Relaxed structures: NaLiAl2O4

Shear strain was applied to NaLiAl2O4 between [001] and [010]. The strain is the decrease of the right angle between them, in hundredths of a radian. Indices refer to the conventional cell of the ordered crystal (C2/m). On the hexagonal axes of the simpler crystal in which Li and Na aren't told apart, [001] is of the type <10-10> and [010] is of the type <11-20>. Only the atoms relaxed in the strained cells.

NaLiAl2O4 (C2/m), +1.2% shear strain between [001] and [010], relaxed in PBEsol:
{"group": "P-1", "cell": {"a": 2.843, "b": 4.934, "c": 5.303, "alpha": 98.45, "beta": 105.44, "gamma": 90.69}, "sites": [["Al", "2i", 0.2505, 0.7517, 0.4998], ["Li", "1a", 0, 0, 0], ["Na", "1e", 0.5, 0.5, 0], ["O", "2i", 0.1515, 0.3788, 0.3044], ["O", "2i", 0.3538, 0.1103, 0.7055]]}

NaLiAl2O4 (C2/m), +2.4% shear strain between [001] and [010], relaxed in PBEsol:
{"group": "P-1", "cell": {"a": 2.843, "b": 4.934, "c": 5.301, "alpha": 98.27, "beta": 105.34, "gamma": 91.38}, "sites": [["Al", "2i", 0.2511, 0.7516, 0.4998], ["Li", "1a", 0, 0, 0], ["Na", "1e", 0.5, 0.5, 0], ["O", "2i", 0.1509, 0.3789, 0.3044], ["O", "2i", 0.3549, 0.1102, 0.7056]]}

NaLiAl2O4 (C2/m), +3.6% shear strain between [001] and [010], relaxed in PBEsol:
{"group": "P-1", "cell": {"a": 2.843, "b": 4.935, "c": 5.298, "alpha": 98.08, "beta": 105.24, "gamma": 92.06}, "sites": [["Al", "2i", 0.2518, 0.7516, 0.4999], ["Li", "1a", 0, 0, 0], ["Na", "1e", 0.5, 0.5, 0], ["O", "2i", 0.1502, 0.379, 0.3044], ["O", "2i", 0.3561, 0.11, 0.7057]]}
